Crystal record: AgGaP2S6 (C2)

The starting structure is a calculated one, made by putting other elements into a structure from the Materials Project or the Crystallography Open Database and relaxing it with the learned potential PET-OMat.

VASP relaxed the cell in HSE06+D3, with PBE PAW potentials (P, S, Ga_d, Ag), a 450 eV cutoff, Gaussian smearing of 0.02 eV, 25% exact exchange screened at 0.2 1/Å, Pulay mixing, and energies, forces and stresses corrected to twice the k-points along each axis by r2SCAN's change. A copy was also relaxed with r2SCAN+D3(BJ) (our DFT code) and the machine-learned potential PET-OMat-S+D3(BJ).

Computing times, on virtual CPUs of a shared AMD EPYC server
Method | k-points | One run
HSE06+D3 (VASP) | 3×3×3 | not given
r2SCAN+D3(BJ) (our DFT code) | 5×5×4 | 69 s on 1 CPU
r2SCAN (VASP) | 5×5×4 | not given
TASK (VASP) | 5×5×4 | not given
N12-SX (VASP) | 3×3×3 | not given
PET-OMat-S+D3(BJ) | n/a | under 1 s on 1 CPU
One run is the wall time to compute the 10-atom cell from scratch, at fixed geometry with those k-points, plus any analysis of its bands, orbitals and charges, which differs between methods. Semilocal runs correct the energies, forces and stresses of HSE06+D3 (VASP) and N12-SX (VASP) for a coarse k-mesh, and a single run's time leaves them out.

The formation energy's elemental references include orthorhombic P and the S8 molecule. HSE06+D3 (VASP): In tests on layered crystals, this functional mostly had a layer's own lattice within 1%, but put the layers 2 to 3% too far apart. The HSE06+D3 k-mesh is coarse, which can put its gap about 0.05 eV off.

The crystal is monoclinic (C2). Its primitive cell in extended XYZ format, in Å:
10
Lattice="3.0207 -5.233 0.0027 3.0207 5.233 0.0027 -1.9738 0 6.6037" pbc="T T T"
P 3.019 -1.767 1.103
P 1.048 -1.767 5.507
S 3.814 0.01 1.646
S 0.253 0.01 4.963
S 2.933 1.88 4.98
S 1.135 1.88 1.629
S 2.993 -1.96 4.986
S 1.074 -1.96 1.623
Ga 3.021 1.712 0.003
Ag 3.021 5.216 0.003

At 0 K, rVV10 in our DFT code finds no imaginary vibration at the zone centre.

Property | HSE06+D3 | r2SCAN+D3(BJ) | PET-OMat-S+D3(BJ)
Band gap (eV) | 2.14 | 1.33 | n/a
Formation energy (eV/atom) | n/a | −0.471 | −0.412
Volume per atom (Å³) | 20.88 | 20.43 | 20.23
Bulk modulus (GPa) | n/a | n/a | 31

In HSE06+D3 the gap is indirect; the conduction edge is mainly Ga s and S p. rVV10 in our DFT code disagrees on the band gap, giving 0.66 eV.